Tetragonal Cs2SrMgBi2 from first principles

The starting structure is a calculated one from the Open Quantum Materials Database.

r2SCAN: meta-GGA DFT (our DFT code), gave the structure
HSE06: hybrid DFT (our DFT code), relaxed for itself
PBEsol: plane-wave DFT (our DFT code), relaxed for itself
SevenNet-l3i5: machine-learned potential, relaxed for itself

Computing times, on virtual CPUs of a shared AMD EPYC server
Method | k-points | One run
r2SCAN (our DFT code) | 7×7×4 | 67 s on 1 CPU
r2SCAN (VASP) | 7×7×4 | not given
PBEsol (our DFT code) | 7×7×4 | 44 s on 1 CPU
TASK (VASP) | 7×7×4 | not given
LAK (VASP) | 7×7×4 | not given
HSE12 (our DFT code) | 7×7×4 | 1.7 min on 6 CPUs
HSE06 (our DFT code) | 7×7×4 | 1.8 min on 6 CPUs
SevenNet-l3i5 | n/a | under 1 s on 1 CPU
One run is the wall time to compute the 6-atom cell from scratch, at fixed geometry with those k-points, plus any analysis of its bands, orbitals and charges, which differs between methods.

Spin-orbit coupling is left out of the properties listed below, though the crystal holds Bi.

Property | r2SCAN | HSE06 | PBEsol | SevenNet-l3i5
Band gap (eV) | 0.97 | 1.06 | 0.64 | n/a
Formation energy (eV/atom) | −0.748 | −0.682 | −0.613 | −0.582
Volume per atom (Å³) | 44.47 | 44.44 | 42.54 | 44.91
Bulk modulus (GPa) | n/a | 16 | 17 | 10
Harmonic-mean electron mass (m_e) | 0.140 | 0.130 | 0.111 | n/a
Harmonic-mean hole mass (m_e) | n/a | n/a | 0.80 | n/a
Shear modulus (GPa) | n/a | 9 | 9 | 3
Debye temperature from elasticity (K) | n/a | 124 | 122 | 72
Highest TO phonon at Γ (cm⁻¹) | 177 | 178 | 176 | 160

In r2SCAN the gap is indirect; the valence edge is mainly Bi p. TASK in the program VASP disagrees on the band gap, giving 2.12 eV.

At 0 K, r2SCAN finds no imaginary vibration at the zone centre.

The crystal is tetragonal (P-4m2). Its primitive cell in POSCAR format:
Cs2SrMgBi2
1.0
5.4018 0 0
0 5.4018 0
0 0 9.1435
Mg Sr Cs Bi
1 1 2 2
Direct
0.5 0.5 0
0 0 0
0 0.5 0.3584
0.5 0 0.6416
0 0.5 0.8037
0.5 0 0.1963